Relaxed structures: TiRu5Si4

Films of TiRu5Si4 with (101) faces were cut to different thicknesses. Each has the bulk's composition, and bare surfaces. Indices refer to the conventional cell of the ordered crystal (P4/mmm). The in-plane lattice was held at the bulk's, and all atoms relaxed.

The (101) surface of TiRu5Si4 (P4/mmm), 5.8 Å film, relaxed in r2SCAN:
20
Lattice="14.9819 0 0 0 2.9464 0 0 0 18.1951" pbc="T T F"
Si 8.402 0 6.615
Ru 1.271 1.473 6.686
Si 11.636 0 7.114
Ti 14.537 0 7.467
Ru 3.997 1.473 7.557
Ru 6.906 1.473 7.706
Ru 9.876 1.473 7.85
Si 2.303 0 8.396
Ru 12.676 1.473 8.731
Si 5.221 0 8.914
Si 8.024 0 9.281
Ru 0.569 1.473 9.464
Si 10.942 0 9.799
Ru 3.369 1.473 10.345
Ru 6.339 1.473 10.49
Ru 9.248 1.473 10.638
Ti 13.69 0 10.728
Si 1.609 0 11.081
Ru 11.974 1.473 11.509
Si 4.843 0 11.58

The (101) surface of TiRu5Si4 (P4/mmm), 5.8 Å film, relaxed in PBEsol:
20
Lattice="14.9513 0 0 0 2.9391 0 0 0 18.1951" pbc="T T F"
Si 8.402 0 6.609
Ru 1.282 1.47 6.715
Si 11.619 0 7.096
Ti 14.513 0 7.481
Ru 3.99 1.47 7.552
Ru 6.903 1.47 7.701
Ru 9.872 1.47 7.848
Si 2.309 0 8.415
Ru 12.661 1.47 8.722
Si 5.219 0 8.902
Si 7.999 0 9.294
Ru 0.557 1.47 9.473
Si 10.909 0 9.78
Ru 3.346 1.47 10.347
Ru 6.315 1.47 10.495
Ru 9.228 1.47 10.643
Ti 13.656 0 10.714
Si 1.598 0 11.099
Ru 11.936 1.47 11.48
Si 4.816 0 11.586

The (101) surface of TiRu5Si4 (P4/mmm), 8.6 Å film, relaxed in r2SCAN:
30
Lattice="14.9819 0 0 0 2.9464 0 0 0 21.0768" pbc="T T F"
Ru 1.212 1.473 6.629
Si 8.416 0 6.672
Si 11.591 0 7.125
Ti 14.47 0 7.397
Ru 4.015 1.473 7.46
Ru 6.893 1.473 7.77
Ru 9.834 1.473 7.99
Si 2.311 0 8.246
Ru 12.636 1.473 8.762
Si 5.161 0 8.882
Si 8.041 0 9.312
Ru 0.662 1.473 9.398
Si 10.977 0 9.9
Ru 3.431 1.473 10.243
Ti 13.824 0 10.538
Ru 6.333 1.473 10.538
Ru 9.236 1.473 10.833
Si 1.689 0 11.177
Ru 12.004 1.473 11.678
Si 4.625 0 11.765
Si 7.505 0 12.195
Ru 0.03 1.473 12.315
Si 10.355 0 12.831
Ru 2.832 1.473 13.087
Ru 5.773 1.473 13.307
Ru 8.651 1.473 13.617
Ti 13.178 0 13.68
Si 1.075 0 13.952
Si 4.25 0 14.405
Ru 11.454 1.473 14.447

The (101) surface of TiRu5Si4 (P4/mmm), 8.6 Å film, relaxed in PBEsol:
30
Lattice="14.9513 0 0 0 2.9391 0 0 0 21.0768" pbc="T T F"
Si 8.417 0 6.667
Ru 1.225 1.47 6.664
Si 11.577 0 7.116
Ti 14.446 0 7.415
Ru 4.008 1.47 7.458
Ru 6.888 1.47 7.767
Ru 9.828 1.47 8.001
Si 2.319 0 8.275
Ru 12.625 1.47 8.761
Si 5.163 0 8.873
Si 8.028 0 9.314
Ru 0.655 1.47 9.409
Si 10.961 0 9.894
Ru 3.417 1.47 10.24
Ti 13.796 0 10.538
Ru 6.32 1.47 10.538
Ru 9.223 1.47 10.836
Si 1.679 0 11.183
Ru 11.986 1.47 11.668
Si 4.612 0 11.763
Si 7.477 0 12.204
Ru 0.015 1.47 12.316
Si 10.321 0 12.802
Ru 2.812 1.47 13.076
Ru 5.752 1.47 13.31
Ru 8.633 1.47 13.618
Ti 13.146 0 13.662
Si 1.063 0 13.961
Si 4.223 0 14.41
Ru 11.415 1.47 14.412

The (101) surface of TiRu5Si4 (P4/mmm), 11.5 Å film, relaxed in r2SCAN:
40
Lattice="14.9819 0 0 0 2.9464 0 0 0 23.9586" pbc="T T F"
Ru 1.226 1.473 6.625
Si 8.44 0 6.7
Si 11.594 0 7.116
Ti 14.473 0 7.367
Ru 4.055 1.473 7.418
Ru 6.916 1.473 7.79
Ru 9.848 1.473 8.054
Si 2.351 0 8.22
Ru 12.647 1.473 8.759
Si 5.171 0 8.872
Si 8.034 0 9.349
Ru 0.672 1.473 9.381
Si 10.966 0 9.878
Ru 3.436 1.473 10.178
Ti 13.869 0 10.484
Ru 6.321 1.473 10.579
Ru 9.218 1.473 10.928
Si 1.721 0 11.142
Si 4.591 0 11.745
Ru 12.001 1.473 11.651
Si 7.496 0 12.214
Ru 0.086 1.473 12.307
Si 10.366 0 12.817
Ru 2.869 1.473 13.031
Ru 5.766 1.473 13.38
Ti 13.2 0 13.475
Ru 8.651 1.473 13.781
Si 1.121 0 14.08
Si 4.053 0 14.61
Ru 11.415 1.473 14.577
Si 6.916 0 15.086
Ru 14.422 1.473 15.2
Si 9.736 0 15.739
Ru 2.24 1.473 15.904
Ru 5.171 1.473 16.168
Ru 8.032 1.473 16.541
Ti 12.596 0 16.592
Si 0.493 0 16.843
Si 3.647 0 17.259
Ru 10.861 1.473 17.334

The (101) surface of TiRu5Si4 (P4/mmm), 11.5 Å film, relaxed in PBEsol:
40
Lattice="14.9513 0 0 0 2.9391 0 0 0 23.9586" pbc="T T F"
Si 8.429 0 6.702
Ru 1.221 1.47 6.659
Si 11.566 0 7.122
Ti 14.436 0 7.39
Ru 4.039 1.47 7.412
Ru 6.896 1.47 7.786
Ru 9.827 1.47 8.073
Si 2.347 0 8.242
Ru 12.623 1.47 8.769
Si 5.16 0 8.867
Si 8.011 0 9.355
Ru 0.658 1.47 9.391
Si 10.943 0 9.888
Ru 3.421 1.47 10.169
Ti 13.839 0 10.489
Ru 6.302 1.47 10.577
Ru 9.196 1.47 10.942
Si 1.714 0 11.146
Si 4.584 0 11.743
Ru 11.98 1.47 11.651
Si 7.479 0 12.215
Ru 0.082 1.47 12.307
Si 10.349 0 12.813
Ru 2.866 1.47 13.017
Ru 5.76 1.47 13.382
Ti 13.175 0 13.47
Ru 8.642 1.47 13.789
Si 1.12 0 14.07
Si 4.052 0 14.603
Ru 11.405 1.47 14.568
Si 6.903 0 15.091
Ru 14.39 1.47 15.189
Si 9.715 0 15.717
Ru 2.236 1.47 15.886
Ru 5.167 1.47 16.172
Ru 8.024 1.47 16.547
Ti 12.578 0 16.569
Si 0.497 0 16.837
Si 3.634 0 17.256
Ru 10.841 1.47 17.3
